Relaxed structures: TiCo4Au

In TiCo4Au, a fraction x of the Co atoms was replaced by Fe. Every composition used one cell of 6 atoms with 4 of these sites, and the atoms and the lattice relaxed.

TiCo4Au (F-43m), spin-polarized, relaxed in r2SCAN+rVV10 (doubtful):
{"group": "F-43m", "cell": {"a": 6.705}, "sites": [["Au", "4c", 0.25, 0.25, 0.25], ["Co", "16e", 0.1258, 0.1258, 0.6258], ["Ti", "4a", 0, 0, 0]]}

TiFeCo3Au (R3m), spin-polarized, relaxed in PBEsol (doubtful):
{"group": "R3m", "cell": {"a": 4.734, "c": 11.378}, "sites": [["Au", "3a", 0, 0, 0.249], ["Co", "9b", 0.0011, 0.5006, 0.125], ["Fe", "3a", 0, 0, 0.6253], ["Ti", "3a", 0, 0, 0.0007]]}

TiFeCo3Au (R3m), spin-polarized, relaxed in r2SCAN+rVV10 (doubtful):
{"group": "R3m", "cell": {"a": 4.766, "c": 11.652}, "sites": [["Au", "3a", 0, 0, 0.75], ["Co", "9b", 0.002, 0.501, 0.8758], ["Fe", "3a", 0, 0, 0.3757], ["Ti", "3a", 0, 0, 0.997]]}

TiFe2Co2Au (Imm2), spin-polarized, relaxed in PBEsol (doubtful):
{"group": "Imm2", "cell": {"a": 4.683, "b": 4.769, "c": 6.63}, "sites": [["Au", "2b", 0, 0.5, 0.2514], ["Co", "4d", 0, 0.2481, 0.6255], ["Fe", "4c", 0.249, 0, 0.375], ["Ti", "2a", 0, 0, 0.9975]]}

TiFe2Co2Au (Imm2), spin-polarized, relaxed in r2SCAN+rVV10 (doubtful):
{"group": "Imm2", "cell": {"a": 4.793, "b": 4.801, "c": 6.727}, "sites": [["Au", "2b", 0, 0.5, 0.2504], ["Co", "4c", 0.2481, 0.5, 0.8735], ["Fe", "4d", 0, 0.2483, 0.6237], ["Ti", "2a", 0, 0, 0.0052]]}

TiFe3CoAu (R3m), spin-polarized, relaxed in PBEsol (doubtful):
{"group": "R3m", "cell": {"a": 4.705, "c": 11.622}, "sites": [["Au", "3a", 0, 0, 0.2501], ["Co", "3a", 0, 0, 0.6253], ["Fe", "9b", 0.002, 0.501, 0.1253], ["Ti", "3a", 0, 0, 0.9988]]}

TiFe3CoAu (R3m), spin-polarized, relaxed in r2SCAN+rVV10 (doubtful):
{"group": "R3m", "cell": {"a": 4.81, "c": 11.742}, "sites": [["Au", "3a", 0, 0, 0.7506], ["Co", "3a", 0, 0, 0.373], ["Fe", "9b", 0.0006, 0.5003, 0.875], ["Ti", "3a", 0, 0, 0.0013]]}
